Nb4Co7Ge6 (Im-3m)

This crystal was derived from Zr4Co7Ge6 (Im-3m) by replacing Zr by Nb.

Method
The geometry is from PBEsol (GPAW, 650 eV cutoff) under symmetry constraints. Single-point runs followed with LAK (VASP). Values from the machine-learned potential SevenNet-0 follow a separate relaxation.

Computing times, on virtual CPUs of a shared server
Method | k-points | One run
PBEsol (GPAW) | 6×6×6 | 3.9 min on 8 CPUs
LAK (VASP) | 6×6×6 | not given
SevenNet-0 | n/a | under 1 s on 1 CPU
One run is the wall time to compute the 17-atom cell from scratch, at fixed geometry with those k-points, plus any analysis of its bands, orbitals and charges, which differs between methods.

The density of states is a broadened average over interpolated bands, and can be 20% or more from the value at the Fermi level itself. The spins were started parallel, and another order may lie lower.

Structure
data_Nb4Co7Ge6
_symmetry_space_group_name_H-M 'Im-3m'
_symmetry_Int_Tables_number 229
_cell_length_a 7.65
_cell_length_b 7.65
_cell_length_c 7.65
_cell_angle_alpha 90
_cell_angle_beta 90
_cell_angle_gamma 90
loop_
_atom_site_label
_atom_site_fract_x
_atom_site_fract_y
_atom_site_fract_z
Co1 0 0 0
Co2 0 0.25 0.5
Ge1 0 0 0.3127
Nb1 0.25 0.25 0.25

Properties
Property | Method and value
Formation energy (eV/atom) | PBEsol gives −0.404, SevenNet-0 gives −0.395
Spin moment per atom (μB) | PBEsol gives 0.27, LAK gives 0.61
Volume per atom (Å³) | PBEsol gives 13.17, SevenNet-0 gives 13.46
Bulk modulus (GPa) | SevenNet-0 gives 199
Density of states within 0.4 eV of E_F (states/eV per atom) | PBEsol gives 0.85, LAK gives 0.36

It has no band gap in PBEsol, and the states at the Fermi level are mainly Co d and Nb d. Local-orbital PBE in the program CP2K has no result, as it didn't converge within the allowed steps.

Stability
At 0 K, SevenNet-0 finds no imaginary vibration at the zone centre.